Magnetic moments of Ba3Co8B6 (Fmmm)

The starting structure is that of Sr3Rh8B6 (Fmmm), with Rh replaced by Co, and Sr replaced by Ba.

Method
VASP relaxed the atoms and the lattice in PBE, with PBE PAW potentials (B, Co, Ba_sv_GW), a 520 eV cutoff, Gaussian smearing of 0.1 eV and 6×6×6 k-points along the computed cell's own vectors. The spins are collinear and spin–orbit coupling is left out, so no moment has an orbital part. An atom's moment is the part within a sphere round it, so the atoms' moments needn't add up to the cell's.

Computing times, on virtual CPUs of a shared Intel Xeon server
Method | k-points | Work | Runs | Total CPU time
PBE (VASP) | 6×6×6 | 1 cell of 17 atoms, relaxed | 5 | 3.1 h
A total includes any relaxation, mostly from another method's geometry, and further runs for band edges, spin states, other properties or references, whose cells and meshes can differ.

The PBE formation energy is against the pure elements, each relaxed by the same method, and has no fitted corrections. In a test on known compounds, such values lay typically 0.05 eV per atom from measured enthalpies, and over 0.18 in one case of ten. It doesn't show whether the crystal is stable against other compounds.

Results
Net spin moment of the 17-atom cell: PBE gives 0.00 μB
Formation energy: PBE gives −0.065 eV/atom
Volume: PBE gives 12.61 Å³ per atom

In PBE the state given has no atom with a moment of 0.1 μB or more, and no gap or one of under 0.1 eV. Its spins started with sizes of 2.5 μB on Co. The crystal was first relaxed from a start with parallel spins, and two other patterns of signs were then tried at that geometry. Both ended with much the same moments as the first. An order that wasn't tried may lie lower. The relaxation kept the symmetry of the atoms and their starting spins. Any distortions of under 0.02 Å were then averaged out.

Structure
The crystal is orthorhombic (Fmmm). Its 17-atom cell in extended XYZ format, in Å:
17
Lattice="5.3613 0 0 -2.6806 -4.931 0 -2.6806 0 -8.1101" pbc="T T T"
B -2.681 -1.714 -5.447
B 2.681 -3.217 -2.663
B 0 -1.594 0
B 0 -3.217 -5.447
B 0 -1.714 -2.663
B 2.681 -3.337 0
Co -1.34 -2.465 -6.764
Co 2.681 0 -6.75
Co 1.34 -2.465 -6.764
Co 1.34 -2.465 -4.055
Co -1.34 -2.465 -1.346
Co 1.34 -2.465 -1.346
Co -1.34 -2.465 -4.055
Co 0 0 -1.36
Ba 0 0 -5.058
Ba 2.681 0 0
Ba 2.681 0 -3.053

Spin moments in μB, in the same order of atoms:
PBE: 0.00 0.00 0.00 0.00 0.00 0.00 0.00 0.00 0.00 0.00 0.00 0.00 0.00 0.00 0.00 0.00 0.00